Relaxed structures: SrCoSO2

In SrCoSO2, every S atom was replaced by Se or Te. Each began in the structure of SrCoSO2, and the atoms and the lattice relaxed within its symmetry.

SrCoSeO2 (P4/mmm), held on the lattice of SrCoSO2, spin-polarized, relaxed in PBE (GPAW):
{"group": "P4/mmm", "cell": {"a": 3.943, "c": 4.708}, "sites": [["Co", "1a", 0, 0, 0], ["O", "2f", 0, 0.5, 0], ["Se", "1b", 0, 0, 0.5], ["Sr", "1d", 0.5, 0.5, 0.5]]}
